Relaxed structures: Ru2Al3

Biaxial strain was applied to Ru2Al3 in the (001) plane. Positive strain is tensile. The atoms and the rest of the lattice relaxed, so that the only stress is the imposed one.

Ru2Al3 (I4/mmm), relaxed in OFR2 (VASP):
{"group": "I4/mmm", "cell": {"a": 3.073, "c": 14.223}, "sites": [["Al", "2a", 0, 0, 0], ["Al", "4e", 0, 0, 0.1941], ["Ru", "4e", 0, 0, 0.3942]]}

Ru2Al3 (I4/mmm), -0.5% biaxial strain in the (001) plane, relaxed in r2SCAN (VASP):
{"group": "I4/mmm", "cell": {"a": 3.062, "c": 14.318}, "sites": [["Al", "2a", 0, 0, 0], ["Al", "4e", 0, 0, 0.1937], ["Ru", "4e", 0, 0, 0.3943]]}

Ru2Al3 (I4/mmm), -0.5% biaxial strain in the (001) plane, relaxed in PBEsol (VASP):
{"group": "I4/mmm", "cell": {"a": 3.058, "c": 14.311}, "sites": [["Al", "2a", 0, 0, 0], ["Al", "4e", 0, 0, 0.1935], ["Ru", "4e", 0, 0, 0.3946]]}

Ru2Al3 (I4/mmm), -0.5% biaxial strain in the (001) plane, relaxed in OFR2 (VASP):
{"group": "I4/mmm", "cell": {"a": 3.058, "c": 14.28}, "sites": [["Al", "2a", 0, 0, 0], ["Al", "4e", 0, 0, 0.1938], ["Ru", "4e", 0, 0, 0.3944]]}

Ru2Al3 (I4/mmm), -1% biaxial strain in the (001) plane, relaxed in r2SCAN (VASP):
{"group": "I4/mmm", "cell": {"a": 3.047, "c": 14.377}, "sites": [["Al", "2a", 0, 0, 0], ["Al", "4e", 0, 0, 0.1935], ["Ru", "4e", 0, 0, 0.3945]]}

Ru2Al3 (I4/mmm), -1% biaxial strain in the (001) plane, relaxed in PBEsol (VASP):
{"group": "I4/mmm", "cell": {"a": 3.043, "c": 14.374}, "sites": [["Al", "2a", 0, 0, 0], ["Al", "4e", 0, 0, 0.1932], ["Ru", "4e", 0, 0, 0.3949]]}

Ru2Al3 (I4/mmm), -1% biaxial strain in the (001) plane, relaxed in OFR2 (VASP):
{"group": "I4/mmm", "cell": {"a": 3.043, "c": 14.342}, "sites": [["Al", "2a", 0, 0, 0], ["Al", "4e", 0, 0, 0.1936], ["Ru", "4e", 0, 0, 0.3947]]}

Ru2Al3 (I4/mmm), -1.5% biaxial strain in the (001) plane, relaxed in r2SCAN (VASP):
{"group": "I4/mmm", "cell": {"a": 3.032, "c": 14.439}, "sites": [["Al", "2a", 0, 0, 0], ["Al", "4e", 0, 0, 0.1932], ["Ru", "4e", 0, 0, 0.3948]]}

Ru2Al3 (I4/mmm), -1.5% biaxial strain in the (001) plane, relaxed in PBEsol (VASP):
{"group": "I4/mmm", "cell": {"a": 3.028, "c": 14.441}, "sites": [["Al", "2a", 0, 0, 0], ["Al", "4e", 0, 0, 0.1929], ["Ru", "4e", 0, 0, 0.3951]]}

Ru2Al3 (I4/mmm), -1.5% biaxial strain in the (001) plane, relaxed in OFR2 (VASP):
{"group": "I4/mmm", "cell": {"a": 3.027, "c": 14.407}, "sites": [["Al", "2a", 0, 0, 0], ["Al", "4e", 0, 0, 0.1934], ["Ru", "4e", 0, 0, 0.3949]]}

Ru2Al3 (I4/mmm), -1.5% biaxial strain in the (001) plane, other dimensions held, relaxed in r2SCAN (VASP):
{"group": "I4/mmm", "cell": {"a": 3.032, "c": 14.263}, "sites": [["Al", "2a", 0, 0, 0], ["Al", "4e", 0, 0, 0.194], ["Ru", "4e", 0, 0, 0.3944]]}

Ru2Al3 (I4/mmm), -1.5% biaxial strain in the (001) plane, other dimensions held, relaxed in PBEsol (VASP):
{"group": "I4/mmm", "cell": {"a": 3.028, "c": 14.252}, "sites": [["Al", "2a", 0, 0, 0], ["Al", "4e", 0, 0, 0.1938], ["Ru", "4e", 0, 0, 0.3948]]}

Ru2Al3 (I4/mmm), -1.5% biaxial strain in the (001) plane, other dimensions held, relaxed in OFR2 (VASP):
{"group": "I4/mmm", "cell": {"a": 3.027, "c": 14.223}, "sites": [["Al", "2a", 0, 0, 0], ["Al", "4e", 0, 0, 0.1941], ["Ru", "4e", 0, 0, 0.3947]]}
